Relaxed structures from a DFT study of B on O's site in ZnInGaO4 (R3m)

They can include metastable forms and reference structures, such as a clean host or a free molecule. Learned potentials proposed many of the starting structures, and made any amorphous part.

A periodic cell (BGa9In9O35Zn9, charge -3), relaxed in r2SCAN:
63
Lattice="-4.966 -8.6013 0 4.966 -8.6013 0 -1.6553 -4.7785 8.5883" pbc="T T T"
Zn -4.955 -8.605 0.002
Zn -0.026 -11.44 0.093
O 0.001 -15.288 0.541
O 3.31 -9.556 0.542
O -1.659 -6.741 0.537
O 1.659 -6.692 0.521
O 0.048 -3.792 0.536
O 1.719 -12.46 0.625
O -3.283 -9.571 0.58
O -1.765 -12.465 0.677
O -0.016 -9.433 0.68
O 0.01 -17.204 2.427
O 1.685 -14.344 2.434
O 3.337 -11.486 2.429
O -0.034 -5.712 2.36
Ga 0.024 -15.289 2.51
O -1.644 -14.364 2.5
Ga 1.683 -12.437 2.537
O 0.001 -11.461 2.467
Ga 3.326 -9.576 2.512
O 1.693 -8.589 2.509
Ga -1.656 -6.692 2.501
Ga 1.639 -6.676 2.473
Ga 0.005 -3.817 2.501
Ga -1.667 -12.448 2.573
O -3.317 -11.444 2.623
Ga -3.322 -9.546 2.557
Ga 0.02 -9.525 2.577
O -1.676 -8.602 2.624
O 1.501 -6.591 4.34
O 0.127 -15.227 4.379
O -5.006 -12.452 4.434
O 1.665 -12.428 4.445
O 3.326 -9.706 4.377
O -1.651 -6.639 4.435
O -1.631 -12.453 4.494
O 0.039 -9.559 4.497
O -3.368 -9.521 4.518
In -3.325 -11.471 5.493
In -1.66 -8.583 5.496
In -0.008 -5.726 5.55
In -1.667 -14.403 5.588
In 1.648 -14.34 5.56
In 0.008 -11.472 5.582
In 3.312 -11.46 5.562
In 1.708 -8.557 5.584
In -0.041 -17.178 5.689
O -3.398 -13.292 6.59
O 0.069 -13.314 6.622
O -4.925 -10.665 6.63
O 1.634 -10.609 6.623
O -1.672 -10.501 6.593
O -3.159 -7.6 6.632
O -0.122 -7.606 6.59
O -1.662 -4.774 6.622
B -1.671 -16.244 6.748
Zn -4.922 -16.242 8.513
Zn -3.294 -13.414 8.513
Zn -3.294 -19.081 8.561
Zn 0.004 -19.094 8.564
Zn -0.016 -13.405 8.559
Zn -1.672 -10.501 8.574
Zn -3.321 -7.657 8.568

A periodic cell (BGa9In9O35Zn9, charge -1), relaxed in r2SCAN:
63
Lattice="-4.966 -8.6013 0 4.966 -8.6013 0 -1.6553 -4.7785 8.5883" pbc="T T T"
Zn 0.043 -12.101 0.039
Zn -3.305 -11.46 0.028
Zn 3.327 -11.434 0.008
Zn 3.269 -5.884 0.012
Zn -0.043 -5.737 0.034
O -1.632 -6.849 0.545
O 1.606 -6.791 0.548
O 0.013 -15.298 0.58
O -1.759 -12.587 0.645
O 1.824 -12.578 0.642
O -3.286 -9.544 0.569
O 3.315 -9.544 0.578
O 0 -3.807 0.571
O 1.524 -8.73 2.319
O 0.019 -11.453 2.37
O -1.525 -8.722 2.438
O -0.039 -5.71 2.394
O 0.009 -17.231 2.459
Ga 0.042 -15.326 2.539
O 1.707 -14.376 2.512
Ga -1.675 -12.459 2.546
O -3.306 -11.449 2.524
Ga -1.627 -6.756 2.508
Ga 1.579 -6.748 2.492
Ga -0.012 -3.796 2.512
O -1.676 -14.406 2.603
Ga 1.716 -12.453 2.561
O 3.316 -11.405 2.553
Ga -3.289 -9.547 2.553
Ga 3.297 -9.517 2.585
Ga 0.023 -9.651 2.872
O 0.119 -15.289 4.424
O -5 -12.383 4.422
O -1.612 -12.337 4.447
O -1.635 -6.715 4.427
O 1.478 -6.748 4.363
O -1.701 -18.001 4.53
O 1.641 -12.361 4.452
O -3.305 -9.469 4.491
O 0.058 -9.536 4.687
In -1.691 -14.28 5.316
In 1.682 -14.289 5.518
In -3.341 -11.376 5.491
In 3.307 -11.368 5.503
In -0.028 -5.688 5.517
In -1.673 -8.569 5.611
In 0.012 -11.43 5.696
In -0.076 -17.005 5.877
In 1.717 -8.407 5.925
O -3.428 -13.22 6.51
O 0.1 -13.295 6.59
O -4.965 -10.497 6.61
O -1.658 -4.698 6.581
O -1.698 -10.489 6.66
O 1.684 -10.53 6.676
O -3.185 -7.531 6.665
O -0.164 -7.52 6.686
B -1.657 -15.634 7.04
O -1.691 -14.78 8.285
Zn -3.282 -13.503 8.431
Zn -0.035 -13.52 8.525
Zn -4.9 -10.653 8.553
Zn -1.652 -4.803 8.553

A periodic cell (BGa9In9O35Zn9, charge -1, atomic moments summing to 1.4 μB), relaxed in r2SCAN:
63
Lattice="-4.966 -8.6013 0 4.966 -8.6013 0 -1.6553 -4.7785 8.5883" pbc="T T T"
Zn -0.027 -11.467 0.197
O 0.01 -15.293 0.539
O 3.319 -9.559 0.541
O -1.647 -6.7 0.541
O 0.012 -3.82 0.543
O -1.722 -12.452 0.622
O 1.676 -12.431 0.574
O -3.293 -9.566 0.554
O -0.01 -9.501 0.613
O 1.652 -6.688 0.559
O 0.011 -17.208 2.464
Ga 0.023 -15.294 2.504
O -1.642 -14.356 2.506
O 1.676 -14.333 2.451
Ga 1.679 -12.433 2.535
O -0.006 -11.468 2.452
O 3.322 -11.477 2.458
Ga -3.308 -9.555 2.517
Ga 3.324 -9.567 2.507
O -1.657 -8.599 2.547
O 1.675 -8.604 2.499
Ga -1.65 -6.686 2.508
Ga 1.655 -6.69 2.522
O -0.005 -5.728 2.471
Ga 0.001 -3.824 2.51
Ga -1.675 -12.45 2.566
O -3.314 -11.462 2.551
Ga 0.012 -9.531 2.562
O -1.634 -18.222 4.421
O -3.361 -15.269 4.437
O 0.085 -15.273 4.412
O 1.659 -12.421 4.446
O -4.986 -12.424 4.452
O -1.638 -12.439 4.492
O 0.024 -9.562 4.491
O -3.327 -9.544 4.472
O -1.659 -6.669 4.451
In -0.012 -17.186 5.531
In -3.325 -11.458 5.521
In -1.668 -8.589 5.519
In 0.003 -5.731 5.53
In -1.625 -14.319 5.605
In 1.659 -14.329 5.555
In 0.005 -11.468 5.568
In 3.311 -11.466 5.556
In 1.656 -8.627 5.614
O -3.377 -13.304 6.598
O 0.084 -13.303 6.628
O 1.634 -10.612 6.627
O -4.952 -10.531 6.599
O -1.669 -10.499 6.591
O -3.279 -7.639 6.602
O -0.093 -7.622 6.599
O -1.648 -4.778 6.602
B -1.709 -16.199 6.751
Zn -3.307 -13.38 8.541
Zn 0.002 -7.647 8.544
Zn 0.002 -13.383 8.575
Zn -4.958 -10.504 8.559
Zn -1.651 -10.512 8.562
Zn 1.659 -10.515 8.576
Zn -3.311 -7.649 8.56
Zn -1.646 -4.782 8.565

A periodic cell (BGa9In9O35Zn9, charge +1), relaxed in r2SCAN:
63
Lattice="-4.966 -8.6013 0 4.966 -8.6013 0 -1.6553 -4.7785 8.5883" pbc="T T T"
Zn -0.053 -5.756 0.011
Zn 1.604 -2.881 0.063
Zn 1.974 -8.472 0.298
O 1.559 -12.464 0.482
O -1.686 -6.755 0.528
O -0.068 -3.853 0.547
O -0.038 -15.357 0.571
O -1.647 -12.462 0.552
O -3.277 -9.554 0.555
O 3.454 -9.65 0.61
O 1.669 -6.59 0.613
O 1.614 -8.676 2.339
O -3.344 -11.498 2.442
O 0 -11.35 2.405
O -1.516 -8.702 2.361
Ga 0.028 -15.362 2.499
O 1.655 -14.356 2.457
Ga -1.641 -12.369 2.473
Ga 1.58 -12.441 2.467
O 3.234 -11.533 2.52
Ga -3.264 -9.589 2.515
Ga -1.671 -6.754 2.492
Ga 1.588 -6.703 2.525
O -0.054 -5.761 2.494
Ga -0.052 -3.852 2.502
O 0.032 -17.27 2.55
Ga 3.349 -9.635 2.56
O -1.669 -14.349 2.684
Ga 0.051 -9.561 2.867
O 0.059 -15.388 4.427
O 1.519 -12.489 4.45
O -5.014 -12.447 4.425
O -1.632 -12.32 4.415
O 1.508 -6.865 4.427
O -1.687 -6.81 4.432
O -1.718 -18.175 4.465
O -3.246 -9.577 4.463
O 0.071 -9.522 4.683
In -1.817 -14.375 5.077
In -0.024 -17.264 5.492
In 1.651 -14.407 5.46
In -3.361 -11.488 5.525
In 3.256 -11.519 5.485
In -0.076 -5.781 5.514
In -0.028 -11.48 5.604
In -1.676 -8.63 5.674
In 1.754 -8.594 5.909
O -3.504 -13.339 6.529
O -1.733 -4.828 6.548
O 1.635 -10.682 6.642
O -1.698 -10.582 6.643
O -5.017 -10.545 6.571
O -3.4 -7.663 6.608
O -0.089 -7.62 6.694
O 0.168 -13.348 6.889
B -0.968 -14.138 7.046
Zn -1.7 -16.527 8.14
O -1.429 -14.397 8.324
Zn -3.344 -13.406 8.473
Zn -4.991 -10.569 8.542
Zn -1.601 -4.83 8.508
Zn -3.281 -19.128 8.564
Zn 1.583 -16.294 8.576

A periodic cell (BGa9In9O35Zn9, charge +3), relaxed in r2SCAN:
63
Lattice="-4.966 -8.6013 0 4.966 -8.6013 0 -1.6553 -4.7785 8.5883" pbc="T T T"
Zn 1.63 -8.57 0.024
O -0.019 -15.113 0.053
Zn -3.102 -5.645 0.226
Zn 3.094 -5.599 0.215
O -1.649 -12.32 0.506
O 1.657 -12.331 0.506
O -0.022 -9.543 0.529
O 3.331 -9.522 0.528
O 0.006 -3.802 0.533
O -3.316 -9.489 0.56
O -1.59 -6.724 0.606
O 1.584 -6.669 0.572
O 0.009 -17.03 2.378
O -1.593 -14.329 2.381
O 1.589 -14.346 2.376
Ga 0.06 -3.82 2.445
Ga -1.646 -12.365 2.508
Ga 1.591 -12.389 2.45
O -3.287 -11.405 2.495
O -0.017 -11.421 2.48
Ga -3.334 -9.497 2.536
Ga 0.01 -9.538 2.525
Ga 3.327 -9.458 2.457
O 1.645 -8.57 2.481
O 3.308 -11.445 2.601
Ga -1.637 -6.692 2.574
Ga 1.643 -6.671 2.557
O 0.001 -5.718 2.552
O -1.649 -8.612 2.662
Ga -0.008 -15.228 2.805
O -1.612 -18.047 4.417
O -1.649 -12.471 4.442
O 1.54 -12.477 4.4
O -4.852 -12.421 4.409
O -3.246 -15.235 4.492
O 0.122 -9.58 4.549
O -3.468 -9.535 4.537
O -1.703 -6.628 4.492
O -0.018 -15.229 4.639
In 3.299 -11.513 4.917
In -3.27 -11.46 5.458
In -0.038 -11.479 5.491
In -1.659 -8.582 5.491
In -0.005 -5.705 5.543
In 1.717 -8.517 5.568
In -0.074 -17.13 5.707
In -1.671 -14.292 5.69
In 1.678 -14.289 5.685
O -1.634 -4.627 6.523
O -3.343 -13.292 6.601
O 0.012 -13.277 6.647
O -1.675 -10.497 6.561
O -3.297 -7.647 6.621
O 0.012 -7.625 6.579
O -0.419 -19.155 6.742
O 2.09 -10.555 6.697
B -1.661 -19.454 7.329
Zn -1.669 -16.178 8.436
Zn -4.978 -16.159 8.55
Zn -1.674 -10.489 8.532
Zn -1.637 -4.786 8.519
Zn -3.315 -13.376 8.557
Zn -3.27 -7.594 8.558

A periodic cell (BGa9In9O35Zn9, charge -2, atomic moments summing to 0.7 μB), relaxed in r2SCAN:
63
Lattice="-4.966 -8.6013 0 4.966 -8.6013 0 -1.6553 -4.7785 8.5883" pbc="T T T"
Zn -0.126 -11.396 0.113
O 0.009 -15.287 0.538
O 3.312 -9.563 0.538
O -1.648 -6.702 0.539
O 1.666 -6.694 0.55
O 0.016 -3.82 0.54
O 1.635 -12.411 0.565
O -3.29 -9.568 0.567
O -1.78 -12.468 0.669
O -0.021 -9.426 0.667
O 0.004 -17.203 2.448
O 1.695 -14.321 2.419
O 3.321 -11.505 2.417
O 0.006 -5.735 2.444
Ga 0.034 -15.281 2.498
O -1.639 -14.363 2.513
Ga 1.656 -12.421 2.508
O -0.028 -11.45 2.459
Ga 3.321 -9.587 2.497
Ga -3.319 -9.549 2.536
O 1.69 -8.597 2.514
Ga -1.646 -6.681 2.507
Ga 1.667 -6.694 2.518
Ga 0 -3.831 2.507
Ga -1.684 -12.452 2.577
O -3.329 -11.45 2.6
Ga 0.012 -9.514 2.575
O -1.678 -8.59 2.597
O -3.365 -15.26 4.432
O 0.133 -15.22 4.376
O -4.993 -12.454 4.447
O 1.658 -12.422 4.431
O 3.313 -9.706 4.375
O -1.64 -6.65 4.448
O -1.638 -12.45 4.5
O 0.033 -9.556 4.498
O -3.352 -9.529 4.494
In -3.327 -11.462 5.509
In -1.664 -8.586 5.511
In 0.017 -5.741 5.548
In -0.047 -17.174 5.554
In -1.608 -14.357 5.623
In 1.669 -14.33 5.556
In 0.01 -11.47 5.564
In 3.315 -11.481 5.558
In 1.704 -8.627 5.616
O -3.368 -13.303 6.596
O 0.095 -13.299 6.631
O -4.94 -10.598 6.609
O 1.638 -10.623 6.63
O -1.664 -10.503 6.589
O -3.221 -7.621 6.611
O -0.084 -7.632 6.596
O -1.64 -4.785 6.618
B -1.646 -16.245 6.748
Zn -3.308 -13.381 8.532
Zn 0.003 -7.645 8.532
Zn -3.301 -19.095 8.574
Zn 0.006 -19.082 8.556
Zn 1.631 -16.266 8.558
Zn -6.616 -13.381 8.584
Zn -0.01 -13.394 8.574
Zn -1.644 -10.518 8.565

A periodic cell (BGa9In9O35Zn9, atomic moments summing to 2.1 μB), relaxed in r2SCAN:
63
Lattice="-4.966 -8.6013 0 4.966 -8.6013 0 -1.6553 -4.7785 8.5883" pbc="T T T"
Zn -0.005 -11.478 0.254
O -0.005 -15.308 0.548
O -3.307 -9.574 0.546
O 3.309 -9.571 0.547
O -1.658 -6.714 0.546
O 1.655 -6.705 0.544
O 0.005 -3.834 0.546
O -1.706 -12.463 0.598
O 1.692 -12.46 0.595
O -0.009 -9.514 0.6
O 0.001 -11.479 2.442
O 0.004 -17.216 2.503
Ga 0.006 -15.304 2.509
O -1.653 -14.357 2.522
O 1.661 -14.355 2.495
O -3.315 -11.475 2.527
O 3.319 -11.481 2.498
Ga -3.311 -9.569 2.512
Ga 3.316 -9.573 2.509
O -1.663 -8.611 2.531
O 1.665 -8.611 2.517
Ga -1.655 -6.702 2.513
Ga 1.65 -6.699 2.503
O -0.005 -5.743 2.483
Ga 0 -3.834 2.513
Ga 1.679 -12.45 2.559
Ga -1.677 -12.448 2.552
Ga 0 -9.542 2.554
O -1.652 -18.199 4.449
O -3.34 -15.287 4.443
O 0.029 -15.29 4.45
O -4.971 -12.439 4.462
O -1.637 -12.424 4.478
O 1.645 -12.43 4.476
O -3.31 -9.57 4.471
O 0 -9.589 4.479
O -1.655 -6.695 4.463
In 0.03 -17.232 5.516
In -1.655 -14.319 5.503
In 1.658 -14.347 5.55
In -3.316 -11.476 5.536
In 3.313 -11.481 5.547
In -1.661 -8.61 5.534
In 1.633 -8.626 5.507
In -0.005 -5.742 5.535
In 0.003 -11.481 5.587
O -3.329 -13.365 6.588
O 0.015 -13.376 6.608
O -4.955 -10.556 6.605
O -1.662 -10.52 6.605
O 1.651 -10.546 6.606
O -3.279 -7.651 6.604
O -0.032 -7.654 6.589
O -1.657 -4.787 6.602
B -1.652 -16.259 6.806
Zn -3.315 -13.393 8.549
Zn -0.003 -13.4 8.568
Zn -4.967 -10.528 8.57
Zn -1.664 -10.526 8.574
Zn 1.656 -10.527 8.566
Zn -3.311 -7.663 8.567
Zn -0.004 -7.66 8.55
Zn -1.656 -4.795 8.565

A periodic cell (BGa9In9O35Zn9, charge +2, atomic moments summing to 0.7 μB), relaxed in r2SCAN:
63
Lattice="-4.966 -8.6013 0 4.966 -8.6013 0 -1.6553 -4.7785 8.5883" pbc="T T T"
Zn -0.056 -5.74 0.01
Zn 1.6 -2.883 0.051
Zn 1.972 -8.47 0.271
O -1.659 -12.469 0.541
O 1.61 -12.466 0.505
O -3.294 -9.56 0.545
O -1.697 -6.734 0.523
O -0.065 -3.835 0.55
O -0.023 -15.349 0.561
O 3.443 -9.64 0.605
O 1.664 -6.606 0.584
O -1.524 -8.693 2.345
O 1.604 -8.68 2.342
O -3.325 -11.502 2.449
O -0.006 -11.37 2.378
Ga 0.022 -15.351 2.485
O 1.651 -14.355 2.5
Ga -1.649 -12.396 2.485
Ga 1.601 -12.443 2.491
Ga -3.263 -9.592 2.5
Ga -1.669 -6.742 2.487
Ga 1.575 -6.707 2.501
O -0.052 -5.752 2.467
Ga -0.044 -3.843 2.503
O 0.033 -17.258 2.585
O 3.245 -11.508 2.572
Ga 3.341 -9.614 2.561
O -1.683 -14.363 2.66
Ga 0.032 -9.571 2.828
O 0.029 -15.352 4.439
O -4.99 -12.449 4.433
O -1.615 -12.372 4.435
O -3.216 -9.593 4.443
O 1.486 -6.866 4.41
O -1.668 -6.803 4.429
O -1.72 -18.123 4.495
O 1.519 -12.472 4.472
O 0.049 -9.55 4.652
In -1.817 -14.402 5.05
In 0.043 -17.272 5.426
In 1.669 -14.398 5.442
In -3.343 -11.49 5.532
In 3.273 -11.511 5.476
In -0.068 -5.763 5.525
In -0.031 -11.489 5.614
In -1.666 -8.627 5.658
In 1.696 -8.609 5.819
O -3.401 -13.374 6.517
O -1.729 -4.815 6.55
O -1.683 -10.574 6.638
O 1.646 -10.643 6.632
O -5.013 -10.513 6.553
O -3.385 -7.659 6.581
O -0.049 -7.626 6.676
O 0.031 -13.448 6.849
B -1.044 -14.265 7.142
Zn -1.687 -16.46 8.38
O -1.485 -14.4 8.428
Zn 1.609 -16.285 8.544
Zn -3.376 -13.376 8.492
Zn -4.987 -10.557 8.523
Zn -1.608 -4.821 8.503
Zn -3.279 -19.138 8.564

A periodic cell (BGa9In9O35Zn9, charge +5), relaxed in r2SCAN:
63
Lattice="-4.966 -8.6013 0 4.966 -8.6013 0 -1.6553 -4.7785 8.5883" pbc="T T T"
Zn 1.577 -8.529 0.002
Zn 3.209 -5.699 0.002
Zn -0.02 -11.457 0.25
Zn -3.349 -5.936 0.237
Zn -1.516 -2.736 0.248
O -0.101 -15.296 0.541
O -1.667 -12.395 0.5
O -0.027 -9.562 0.503
O -3.329 -9.544 0.491
O 3.268 -9.467 0.54
O -1.637 -6.687 0.588
O 1.581 -6.646 0.582
O -0.005 -3.841 0.588
O 0.093 -11.522 2.332
O 1.617 -14.232 2.4
O 3.202 -11.478 2.405
Ga -3.255 -9.587 2.385
Ga -0.075 -15.206 2.47
O -1.717 -14.293 2.548
Ga -1.679 -12.396 2.484
O -3.335 -11.486 2.471
Ga -0.03 -9.55 2.486
Ga 3.206 -9.528 2.473
O -1.648 -8.572 2.483
O 1.593 -8.567 2.545
Ga 1.608 -6.661 2.529
O -0.032 -17.18 2.582
Ga -1.674 -6.681 2.571
Ga -0.018 -3.81 2.572
Ga 1.64 -12.414 2.84
O -0.034 -5.714 2.75
O -3.209 -9.619 4.346
O -1.6 -12.305 4.41
O -0.066 -9.662 4.413
O -0.029 -15.184 4.474
O -5.048 -12.257 4.545
O 3.214 -9.574 4.483
O -1.843 -6.7 4.547
O -3.23 -15.337 4.567
O 1.613 -12.396 4.651
In 0.039 -17.215 4.78
In -1.692 -14.158 5.393
In 1.49 -8.653 5.402
In -3.29 -11.444 5.48
In -1.664 -8.63 5.474
In -0.046 -5.707 5.51
In 1.599 -14.308 5.677
In -0.046 -11.44 5.682
In 3.265 -11.428 5.676
O -3.335 -13.327 6.537
O -0.058 -7.648 6.539
O -0.087 -13.421 6.629
O -1.726 -10.468 6.604
O 1.65 -10.415 6.629
O -3.658 -7.96 6.63
O -1.676 -4.764 6.623
O -4.863 -10.084 6.657
B 0.495 -17.495 7.267
O 0.033 -17.217 8.545
Zn -3.313 -13.363 8.513
Zn -0.027 -7.65 8.518
Zn 3.304 -13.375 8.564
Zn -1.698 -10.489 8.556

A periodic cell (BGa9In9O35Zn9, charge +4, atomic moments summing to 0.6 μB), relaxed in r2SCAN:
63
Lattice="-4.966 -8.6013 0 4.966 -8.6013 0 -1.6553 -4.7785 8.5883" pbc="T T T"
Zn 1.578 -8.533 0.011
Zn 3.214 -5.7 0.011
Zn -0.054 -11.435 0.151
Zn -3.343 -5.933 0.217
Zn -1.507 -2.74 0.226
O -0.089 -15.307 0.53
O -1.677 -12.393 0.515
O -0.037 -9.551 0.516
O -3.33 -9.544 0.526
O 3.281 -9.471 0.531
O -1.633 -6.697 0.587
O 1.574 -6.641 0.571
O 0.012 -3.838 0.587
O 0.088 -11.517 2.32
O 1.626 -14.228 2.372
O 3.203 -11.492 2.378
Ga -3.267 -9.581 2.429
Ga -0.065 -15.208 2.459
O -1.712 -14.305 2.502
Ga -1.667 -12.409 2.5
O -3.326 -11.484 2.51
Ga -0.017 -9.552 2.501
Ga 3.208 -9.538 2.462
O -1.648 -8.579 2.517
O 1.603 -8.564 2.5
Ga 1.6 -6.656 2.519
O -0.041 -17.176 2.597
Ga -1.677 -6.68 2.566
Ga -0.019 -3.807 2.567
O -0.05 -5.704 2.715
Ga 1.636 -12.413 2.818
O 0.004 -15.147 4.438
O -1.598 -12.366 4.432
O -3.258 -9.589 4.381
O -0.018 -9.633 4.433
O 3.192 -9.627 4.442
O -3.285 -15.305 4.518
O -5.053 -12.262 4.538
O -1.839 -6.694 4.538
O 1.618 -12.402 4.632
In -0.036 -17.177 4.823
In -1.7 -14.237 5.488
In -3.284 -11.452 5.466
In -1.655 -8.631 5.463
In 1.549 -8.609 5.493
In -0.05 -5.705 5.498
In 1.602 -14.307 5.671
In -0.043 -11.441 5.662
In 3.261 -11.434 5.669
O -0.06 -13.407 6.642
O -3.363 -13.316 6.552
O -1.722 -10.472 6.593
O 1.651 -10.445 6.642
O -0.081 -7.63 6.554
O -1.673 -4.766 6.621
O -4.848 -10.09 6.674
O -3.626 -7.959 6.664
B 0.494 -17.488 7.274
Zn -3.32 -13.368 8.521
Zn -1.699 -10.486 8.547
Zn -0.018 -7.643 8.525
O 0.029 -17.216 8.553
Zn -1.653 -4.78 8.56

A periodic cell (BGa9In9O35Zn9, charge -3), relaxed in r2SCAN:
63
Lattice="-4.966 -8.6013 0 4.966 -8.6013 0 -1.6553 -4.7785 8.5883" pbc="T T T"
Zn -0.005 -5.739 0.015
B 1.657 -12.413 0.454
O 1.695 -6.718 0.52
O 0.016 -15.32 0.565
O -1.731 -12.429 0.567
O 3.351 -9.563 0.573
O -3.332 -9.546 0.56
O -0.039 -9.509 0.569
O -1.64 -6.763 0.556
O 0.081 -3.806 0.562
Ga 1.652 -12.413 2.429
O 0.01 -5.742 2.41
O 0.014 -17.203 2.5
Ga 0.005 -15.314 2.538
O -1.645 -14.335 2.514
Ga -1.67 -12.416 2.514
Ga -0.018 -9.553 2.51
Ga 3.339 -9.541 2.54
O 1.657 -8.614 2.507
Ga -1.652 -6.707 2.505
Ga 1.663 -6.697 2.493
Ga 0.027 -3.821 2.509
O -3.302 -11.436 2.56
Ga -3.328 -9.545 2.567
O -1.679 -8.618 2.557
O 1.657 -14.485 2.749
O -0.152 -11.385 2.736
O 3.466 -11.384 2.791
O -3.344 -15.274 4.431
O 1.629 -12.408 4.416
O -1.636 -18.043 4.521
O -0.071 -15.352 4.524
O -4.879 -12.531 4.457
O -1.701 -12.463 4.504
O -3.345 -9.535 4.523
O 0.008 -9.496 4.499
O -1.539 -6.698 4.456
In 1.661 -14.336 5.391
In 3.324 -11.463 5.359
In -1.676 -14.332 5.538
In -3.309 -11.472 5.531
In -0.009 -11.46 5.499
In -1.652 -8.595 5.523
In 1.641 -8.584 5.534
In 0.009 -5.739 5.589
In -0.025 -17.182 5.818
O -5 -10.643 6.515
O -3.209 -7.55 6.527
O -1.68 -4.753 6.549
O -1.806 -16.159 6.585
O -3.318 -13.38 6.628
O 0.017 -13.372 6.573
O -1.651 -10.512 6.612
O 1.663 -10.527 6.562
O -0.005 -7.636 6.623
Zn -3.247 -19.109 8.539
Zn 3.285 -13.363 8.531
Zn -4.928 -10.499 8.513
Zn -3.28 -7.702 8.529
Zn -1.659 -16.274 8.578
Zn -4.954 -16.209 8.572
Zn 0.022 -13.457 8.553
Zn -3.332 -13.407 8.577

A periodic cell (BGa9In9O35Zn9, charge -1), relaxed in r2SCAN:
63
Lattice="-4.966 -8.6013 0 4.966 -8.6013 0 -1.6553 -4.7785 8.5883" pbc="T T T"
Zn -1.672 -8.548 0.008
Zn 1.61 -2.858 0.009
Zn -0.086 -5.676 0.05
O -1.701 -12.416 0.527
O -3.312 -9.542 0.543
O -0.017 -9.508 0.528
O 1.629 -6.663 0.531
O -0.077 -15.362 0.604
B 1.627 -12.399 0.591
O 3.344 -9.444 0.604
O -1.784 -6.64 0.561
O -0.095 -3.721 0.561
O 0.047 -11.483 2.387
O -0.013 -5.714 2.404
O -1.655 -14.322 2.525
Ga -1.609 -12.415 2.495
O -3.268 -11.456 2.489
Ga -3.296 -9.55 2.54
Ga 0.027 -9.584 2.497
O -1.631 -8.622 2.492
O 1.656 -8.589 2.519
Ga -1.651 -6.715 2.53
Ga 1.647 -6.672 2.505
Ga 0.037 -3.795 2.53
O 0.041 -17.214 2.551
Ga -0.01 -15.322 2.56
Ga 1.808 -12.499 2.577
Ga 3.343 -9.514 2.562
O 1.661 -14.489 2.821
O 3.46 -11.376 2.822
O -3.343 -15.262 4.447
O -1.649 -18.055 4.52
O -0.072 -15.33 4.519
O -4.855 -12.496 4.485
O -1.605 -12.382 4.462
O 1.64 -12.402 4.476
O -3.297 -9.553 4.502
O 0 -9.603 4.463
O -1.528 -6.731 4.486
In 1.673 -14.354 5.41
In 3.347 -11.455 5.407
In -1.661 -14.308 5.507
In 1.637 -8.59 5.51
In -3.281 -11.463 5.552
In 0.026 -11.47 5.613
In -1.636 -8.611 5.55
In 0.026 -5.737 5.604
In -0.01 -17.183 5.652
O -1.747 -16.18 6.553
O -3.275 -13.362 6.63
O 0.028 -13.394 6.591
O -4.971 -10.562 6.572
O 1.693 -10.509 6.591
O 0.011 -7.665 6.63
O -3.261 -7.597 6.573
O -1.661 -4.761 6.556
O -1.645 -10.505 6.653
Zn -1.714 -16.203 8.476
Zn -1.641 -4.778 8.521
Zn -0.215 -19.082 8.551
Zn 1.534 -16.067 8.552
Zn 0.004 -13.367 8.559
Zn 1.656 -10.502 8.557

A periodic cell (BGa9In9O35Zn9, charge -1, atomic moments summing to 1.4 μB), relaxed in r2SCAN:
63
Lattice="-4.966 -8.6013 0 4.966 -8.6013 0 -1.6553 -4.7785 8.5883" pbc="T T T"
Zn -3.308 -11.445 0.001
Zn -1.663 -8.588 0.003
Zn -0.024 -5.682 0.026
B 1.69 -12.413 0.492
O 1.662 -6.669 0.535
O -0.012 -3.745 0.542
O 0.001 -15.316 0.589
O -1.659 -12.388 0.554
O -3.309 -9.535 0.559
O -0.008 -9.487 0.565
O 3.334 -9.503 0.571
O -1.673 -6.701 0.58
O 0.008 -5.705 2.426
O 0.005 -17.222 2.516
O -1.648 -14.315 2.493
Ga 1.63 -12.494 2.527
Ga -1.652 -12.401 2.524
O -3.308 -11.45 2.516
Ga 3.315 -9.552 2.539
Ga -3.314 -9.546 2.548
Ga 0.009 -9.545 2.536
O -1.653 -8.615 2.538
O 1.661 -8.583 2.522
Ga -1.63 -6.705 2.54
Ga 1.66 -6.668 2.512
Ga -0.008 -3.791 2.51
Ga -0.016 -15.327 2.558
O -0.054 -11.416 2.576
O 3.34 -11.434 2.65
O 1.657 -14.485 2.788
O -1.643 -18.111 4.507
O -3.328 -15.259 4.457
O -0.093 -15.337 4.509
O -4.933 -12.448 4.472
O -1.665 -12.419 4.49
O 1.624 -12.402 4.467
O -3.321 -9.548 4.503
O 0.016 -9.546 4.501
O -1.523 -6.701 4.475
In 1.663 -14.341 5.387
In -1.668 -14.318 5.546
In -3.308 -11.458 5.536
In 3.305 -11.463 5.469
In -1.63 -8.595 5.533
In 1.653 -8.585 5.536
In 0 -11.463 5.572
In 0.016 -5.721 5.587
In -0.009 -17.185 5.666
O -3.234 -7.57 6.498
O -1.737 -16.198 6.592
O -3.308 -13.356 6.629
O 0.018 -13.385 6.587
O -4.981 -10.562 6.589
O -1.659 -10.501 6.631
O 1.668 -10.51 6.612
O 0.017 -7.638 6.63
O -1.673 -4.763 6.574
Zn 1.635 -16.148 8.461
Zn -1.654 -4.773 8.544
Zn -3.281 -19.085 8.584
Zn -1.664 -16.164 8.553
Zn 0.019 -13.369 8.556
Zn -4.985 -10.575 8.564
